Relaxed structures: Ge3Si

One point defect at a time was put into Ge3Si: Ge vacancy (site 5 of 6); Ge vacancy (site 6 of 6); Ge interstitial. The perfect cell has 32 atoms. Its lattice was held, and the atoms relaxed.

Ge3Si (P3m1), relaxed in MS2 (GPAW):
{"group": "P3m1", "cell": {"a": 3.96, "c": 12.991}, "sites": [["Ge", "1a", 0, 0, 0.0965], ["Ge", "1a", 0, 0, 0.4082], ["Ge", "1a", 0, 0, 0.9077], ["Ge", "1b", "1/3", "2/3", 0.3428], ["Ge", "1c", "2/3", "1/3", 0.6526], ["Ge", "1c", "2/3", "1/3", 0.8429], ["Si", "1a", 0, 0, 0.5926], ["Si", "1b", "1/3", "2/3", 0.1567]]}

A neutral Ge vacancy (site 5 of 6) in Ge3Si (P3m1), 32-atom cell, relaxed in r2SCAN (VASP):
{"group": "P3m1", "cell": {"a": 7.911, "c": 12.988}, "sites": [["Ge", "1a", 0, 0, 0.6656], ["Ge", "1b", "1/3", "2/3", 0.3499], ["Ge", "1c", "2/3", "1/3", 0.1028], ["Ge", "1c", "2/3", "1/3", 0.4139], ["Ge", "1c", "2/3", "1/3", 0.9131], ["Ge", "3d", 0.0015, 0.5007, 0.8504], ["Ge", "3d", 0.1562, 0.3123, 0.9074], ["Ge", "3d", 0.1655, 0.3311, 0.0988], ["Ge", "3d", 0.1657, 0.3313, 0.4164], ["Ge", "3d", 0.3327, 0.1663, 0.3494], ["Ge", "3d", 0.5007, 0.0015, 0.6601], ["Si", "1b", "1/3", "2/3", 0.1599], ["Si", "1c", "2/3", "1/3", 0.5983], ["Si", "3d", 0.1661, 0.3322, 0.6029], ["Si", "3d", 0.3323, 0.1661, 0.1625]]}

A neutral Ge vacancy (site 5 of 6) in Ge3Si (P3m1), 32-atom cell, relaxed in PBEsol (GPAW):
{"group": "P3m1", "cell": {"a": 7.931, "c": 13.006}, "sites": [["Ge", "1a", 0, 0, 0.6629], ["Ge", "1b", "1/3", "2/3", 0.3459], ["Ge", "1c", "2/3", "1/3", 0.1015], ["Ge", "1c", "2/3", "1/3", 0.4158], ["Ge", "1c", "2/3", "1/3", 0.911], ["Ge", "3d", 0.0083, 0.5042, 0.8563], ["Ge", "3d", 0.1416, 0.2833, 0.9027], ["Ge", "3d", 0.1646, 0.3292, 0.0952], ["Ge", "3d", 0.1662, 0.3324, 0.4174], ["Ge", "3d", 0.3326, 0.1663, 0.3487], ["Ge", "3d", 0.5012, 0.0025, 0.6648], ["Si", "1b", "1/3", "2/3", 0.1552], ["Si", "1c", "2/3", "1/3", 0.6005], ["Si", "3d", 0.1678, 0.3356, 0.6044], ["Si", "3d", 0.3318, 0.1659, 0.162]]}

A neutral Ge vacancy (site 5 of 6) in Ge3Si (P3m1), 32-atom cell, relaxed in LDA (CP2K):
{"group": "P3m1", "cell": {"a": 7.81, "c": 12.817}, "sites": [["Ge", "1a", 0, 0, 0.6633], ["Ge", "1b", "1/3", "2/3", 0.3469], ["Ge", "1c", "2/3", "1/3", 0.1013], ["Ge", "1c", "2/3", "1/3", 0.4154], ["Ge", "1c", "2/3", "1/3", 0.9113], ["Ge", "3d", 0.0064, 0.5032, 0.8553], ["Ge", "3d", 0.145, 0.2899, 0.9034], ["Ge", "3d", 0.1646, 0.3293, 0.0957], ["Ge", "3d", 0.166, 0.3319, 0.417], ["Ge", "3d", 0.3327, 0.1663, 0.3491], ["Ge", "3d", 0.5012, 0.0024, 0.6643], ["Si", "1b", "1/3", "2/3", 0.1559], ["Si", "1c", "2/3", "1/3", 0.6001], ["Si", "3d", 0.1675, 0.3351, 0.6042], ["Si", "3d", 0.3319, 0.166, 0.1621]]}

A neutral Ge vacancy (site 6 of 6) in Ge3Si (P3m1), 32-atom cell, relaxed in r2SCAN (VASP):
{"group": "P3m1", "cell": {"a": 7.911, "c": 12.988}, "sites": [["Ge", "1a", 0, 0, 0.659], ["Ge", "1b", "1/3", "2/3", 0.3436], ["Ge", "1c", "2/3", "1/3", 0.0968], ["Ge", "1c", "2/3", "1/3", 0.4079], ["Ge", "1c", "2/3", "1/3", 0.9072], ["Ge", "3d", 0.0014, 0.5007, 0.8444], ["Ge", "3d", 0.1561, 0.3121, 0.9012], ["Ge", "3d", 0.1656, 0.3311, 0.0926], ["Ge", "3d", 0.1657, 0.3314, 0.4102], ["Ge", "3d", 0.3327, 0.1663, 0.3432], ["Ge", "3d", 0.5007, 0.0015, 0.6541], ["Si", "1b", "1/3", "2/3", 0.1537], ["Si", "1c", "2/3", "1/3", 0.5923], ["Si", "3d", 0.1662, 0.3323, 0.5968], ["Si", "3d", 0.3322, 0.1661, 0.1564]]}

A neutral Ge vacancy (site 6 of 6) in Ge3Si (P3m1), 32-atom cell, relaxed in PBEsol (GPAW):
{"group": "P3m1", "cell": {"a": 7.931, "c": 13.006}, "sites": [["Ge", "1a", 0, 0, 0.6526], ["Ge", "1b", "1/3", "2/3", 0.3396], ["Ge", "1c", "2/3", "1/3", 0.0955], ["Ge", "1c", "2/3", "1/3", 0.4096], ["Ge", "1c", "2/3", "1/3", 0.905], ["Ge", "3d", 0.0084, 0.5042, 0.8504], ["Ge", "3d", 0.1423, 0.2846, 0.8971], ["Ge", "3d", 0.1646, 0.3292, 0.0895], ["Ge", "3d", 0.1662, 0.3324, 0.4109], ["Ge", "3d", 0.3327, 0.1664, 0.3428], ["Ge", "3d", 0.5014, 0.0029, 0.659], ["Si", "1b", "1/3", "2/3", 0.1492], ["Si", "1c", "2/3", "1/3", 0.5943], ["Si", "3d", 0.1684, 0.3369, 0.5979], ["Si", "3d", 0.3319, 0.166, 0.1561]]}

A neutral Ge vacancy (site 6 of 6) in Ge3Si (P3m1), 32-atom cell, relaxed in MS2 (GPAW):
{"group": "P3m1", "cell": {"a": 7.92, "c": 12.991}, "sites": [["Ge", "1a", 0, 0, 0.0972], ["Ge", "1a", 0, 0, 0.4071], ["Ge", "1a", 0, 0, 0.9075], ["Ge", "1b", "1/3", "2/3", 0.6627], ["Ge", "1c", "2/3", "1/3", 0.3438], ["Ge", "3d", 0.0023, 0.5012, 0.4107], ["Ge", "3d", 0.0027, 0.5014, 0.0919], ["Ge", "3d", 0.0237, 0.5118, 0.8998], ["Ge", "3d", 0.1672, 0.3344, 0.3432], ["Ge", "3d", 0.3315, 0.1657, 0.6542], ["Ge", "3d", 0.3346, 0.1673, 0.8442], ["Si", "1a", 0, 0, 0.5918], ["Si", "1c", "2/3", "1/3", 0.153], ["Si", "3d", 0.0015, 0.5007, 0.5977], ["Si", "3d", 0.1674, 0.3347, 0.1562]]}

A neutral Ge vacancy (site 6 of 6) in Ge3Si (P3m1), 32-atom cell, relaxed in LDA (CP2K):
{"group": "P3m1", "cell": {"a": 7.81, "c": 12.817}, "sites": [["Ge", "1a", 0, 0, 0.6575], ["Ge", "1b", "1/3", "2/3", 0.3409], ["Ge", "1c", "2/3", "1/3", 0.0952], ["Ge", "1c", "2/3", "1/3", 0.4092], ["Ge", "1c", "2/3", "1/3", 0.9052], ["Ge", "3d", 0.0064, 0.5032, 0.849], ["Ge", "3d", 0.145, 0.29, 0.8972], ["Ge", "3d", 0.1647, 0.3293, 0.0895], ["Ge", "3d", 0.1659, 0.3319, 0.4109], ["Ge", "3d", 0.3327, 0.1663, 0.343], ["Ge", "3d", 0.5012, 0.0024, 0.6581], ["Si", "1b", "1/3", "2/3", 0.1498], ["Si", "1c", "2/3", "1/3", 0.594], ["Si", "3d", 0.1675, 0.335, 0.5981], ["Si", "3d", 0.3319, 0.166, 0.1559]]}

A neutral Ge interstitial in Ge3Si (P3m1), 32-atom cell, relaxed in r2SCAN (VASP) (doubtful: the cell, or its vacuum, may be too small for this result):
33
Lattice="-3.9555 -6.8512 0 7.911 0 0 0 0 12.9876" pbc="T T T"
Ge 5.873 -3.526 1.175
Ge 3.894 -0.06 1.242
Ge 7.852 -0.06 1.242
Ge 1.918 -3.448 1.25
Si 5.873 -1.245 1.92
Si -0.052 -4.621 2.007
Si 3.887 -4.621 2.007
Si 1.918 -1.183 2.067
Ge 5.873 -1.266 4.288
Ge -0.07 -4.632 4.421
Ge 3.906 -4.632 4.421
Ge 1.918 -1.217 4.49
Ge 3.948 -0.085 5.195
Ge 7.798 -0.085 5.195
Ge 1.918 -3.52 5.296
Ge 5.873 -3.495 5.307
Si 4.676 -0.232 7.445
Si 7.071 -0.232 7.445
Si -2.038 -3.596 7.715
Si 1.918 -3.36 7.688
Ge -2.038 -5.987 8.317
Ge -0.124 -2.272 8.445
Ge 3.959 -2.272 8.445
Ge 0.473 -5.177 8.873
Ge 3.363 -5.177 8.873
Ge -2.038 -5.759 10.833
Ge -0.077 -2.31 10.912
Ge 3.912 -2.31 10.912
Ge 1.918 -5.688 10.983
Ge 5.873 -3.501 11.719
Ge 1.918 -3.4 11.796
Ge 3.866 -0.047 11.786
Ge 7.881 -0.047 11.786

A neutral Ge interstitial in Ge3Si (P3m1), 32-atom cell, relaxed in PBEsol (GPAW) (doubtful: the cell, or its vacuum, may be too small for this result):
33
Lattice="-3.9657 -6.8689 0 7.9315 0 0 0 0 13.0063" pbc="T T T"
Ge -2.043 -3.552 1.148
Ge 3.895 -0.062 1.239
Ge 7.882 -0.062 1.239
Ge 1.923 -3.445 1.259
Si 5.889 -1.257 1.904
Si -0.051 -4.633 2.002
Si 3.897 -4.633 2.002
Si 1.923 -1.181 2.101
Ge 5.889 -1.247 4.296
Ge -0.083 -4.633 4.423
Ge 3.929 -4.633 4.422
Ge 1.923 -1.22 4.532
Ge 3.958 -0.064 5.229
Ge 7.819 -0.064 5.229
Ge 1.923 -3.543 5.304
Ge 5.889 -3.476 5.323
Si 4.686 -0.155 7.502
Si 7.092 -0.155 7.502
Si -2.043 -3.65 7.731
Si 1.923 -3.379 7.704
Ge -2.043 -6.126 8.17
Ge -0.135 -2.262 8.439
Ge 3.98 -2.261 8.439
Ge 0.435 -5.105 8.999
Ge 3.411 -5.105 9
Ge -2.043 -5.793 10.725
Ge -0.071 -2.349 10.906
Ge 3.917 -2.349 10.906
Ge 1.923 -5.757 11.045
Ge -2.043 -3.546 11.695
Ge 1.923 -3.441 11.815
Ge 0.005 -0.078 11.788
Ge 3.84 -0.078 11.788

A neutral Ge interstitial in Ge3Si (P3m1), 32-atom cell, relaxed in LDA (CP2K) (doubtful: the cell, or its vacuum, may be too small for this result):
33
Lattice="-3.9052 -6.7641 0 7.8105 0 0 0 0 12.8166" pbc="T T T"
Ge -2.012 -3.493 1.134
Ge 1.893 -3.4 1.232
Ge 3.841 -0.065 1.219
Ge 7.756 -0.065 1.219
Si 5.799 -1.238 1.886
Si -0.052 -4.565 1.973
Si 3.838 -4.565 1.973
Si 1.893 -1.167 2.052
Ge 5.799 -1.238 4.24
Ge -0.076 -4.566 4.362
Ge 3.863 -4.566 4.362
Ge 1.893 -1.199 4.449
Ge 3.895 -0.072 5.134
Ge 7.702 -0.072 5.134
Ge 1.893 -3.48 5.22
Ge 5.799 -3.439 5.239
Si 4.602 -0.175 7.373
Si 6.996 -0.175 7.373
Si -2.012 -3.578 7.617
Si 1.893 -3.307 7.584
Ge -2.012 -6.002 8.126
Ge -0.128 -2.224 8.331
Ge 3.915 -2.224 8.331
Ge 0.438 -5.056 8.819
Ge 3.349 -5.056 8.819
Ge -2.012 -5.711 10.64
Ge -0.075 -2.301 10.762
Ge 3.861 -2.301 10.762
Ge 1.893 -5.641 10.869
Ge 5.799 -3.483 11.535
Ge 1.893 -3.371 11.641
Ge -0.017 -0.068 11.623
Ge 3.804 -0.068 11.623
